CrFeCu4Ge2 (R-3m)

This crystal was modelled from CrFeRh4Ge2 (R-3m; itself made from MnRh2Ge by substitution) by replacing Rh by Cu.

PBEsol: plane-wave DFT (VASP), gave the structure
PET-OMat-S: machine-learned potential, relaxed for itself

Computing times, on virtual CPUs of a shared server
Method | k-points | One run
PBEsol (VASP) | 10×10×10 | 3.1 min on 8 CPUs
PET-OMat-S | n/a | under 1 s on 1 CPU
One run is the wall time to compute the 8-atom cell from scratch, at fixed geometry with those k-points, plus any analysis of its bands, orbitals and charges, which differs between methods.

A machine-learned potential finds that this structure, once disturbed, distorts and gains at least 83 meV per atom. The density of states is a broadened average over interpolated bands, and can be 20% or more from the value at the Fermi level itself. The spins were started parallel, and another order may lie lower.

Formation energy (eV/atom): PBEsol gives 0.195, PET-OMat-S gives 0.194
Spin moment per atom (μB): PBEsol gives 0.80
Volume per atom (Å³): PBEsol gives 12.67, PET-OMat-S gives 13.27
Density of states at E_F (states/eV per atom): PBEsol gives 0.67

It has no band gap in PBEsol, and the states at the Fermi level are mainly Fe d and Cr d.

At 0 K, PET-OMat-S finds almost no stiffness against one strain. In PBEsol it is unstable against its elements.

The crystal is trigonal (R-3m). Its primitive cell in POSCAR format:
CrFeCu4Ge2
1.0
-4.1575 0 0
2.0787 -3.6005 0
2.0787 1.2002 6.7731
Cr Fe Ge Cu
1 1 2 4
Direct
0 0.5 0.5
0 0 0
0.4965 0.2482 0.7447
0.5035 0.7518 0.2553
0.2559 0.628 0.8839
0.7441 0.372 0.1161
0.2443 0.1221 0.3664
0.7557 0.8779 0.6336